Relaxed structures: Sr2RuSnO6

Biaxial strain was applied to Sr2RuSnO6 in the (100) plane. Positive strain is tensile. Indices refer to the conventional cell of the ordered crystal (C2/m). The atoms and the rest of the lattice relaxed, so that the only stress is the imposed one.

Sr2RuSnO6 (C2/m), -1% biaxial strain in the (100) plane, spin-polarized, relaxed in PBE (VASP):
{"group": "C2/m", "cell": {"a": 9.874, "b": 5.627, "c": 5.713, "beta": 124.82}, "sites": [["O", "4i", 0.2465, 0, 0.8221], ["O", "8j", 0.0433, 0.2466, 0.2988], ["Ru", "2c", 0, 0, 0.5], ["Sn", "2b", 0, 0.5, 0], ["Sr", "4i", 0.2484, 0.5, 0.7403]]}

Sr2RuSnO6 (C2/m), +1% biaxial strain in the (100) plane, spin-polarized, relaxed in PBE (VASP):
{"group": "C2/m", "cell": {"a": 9.834, "b": 5.741, "c": 5.829, "beta": 125.71}, "sites": [["O", "4i", 0.2462, 0, 0.8257], ["O", "8j", 0.0429, 0.2464, 0.2989], ["Ru", "2c", 0, 0, 0.5], ["Sn", "2b", 0, 0.5, 0], ["Sr", "4i", 0.2482, 0.5, 0.7404]]}

Sr2RuSnO6 (C2/m), +2% biaxial strain in the (100) plane, spin-polarized, relaxed in PBE (VASP):
{"group": "C2/m", "cell": {"a": 9.823, "b": 5.798, "c": 5.887, "beta": 126.16}, "sites": [["O", "4i", 0.2457, 0, 0.8271], ["O", "8j", 0.0429, 0.2463, 0.299], ["Ru", "2c", 0, 0, 0.5], ["Sn", "2b", 0, 0.5, 0], ["Sr", "4i", 0.2481, 0.5, 0.7402]]}

Sr2RuSnO6 (C2/m), +2% biaxial strain in the (100) plane, other dimensions held, spin-polarized, relaxed in PBE (VASP):
{"group": "C2/m", "cell": {"a": 9.918, "b": 5.798, "c": 5.887, "beta": 125.81}, "sites": [["O", "4i", 0.2459, 0, 0.8257], ["O", "8j", 0.0431, 0.2461, 0.2999], ["Ru", "2c", 0, 0, 0.5], ["Sn", "2b", 0, 0.5, 0], ["Sr", "4i", 0.2482, 0.5, 0.7397]]}
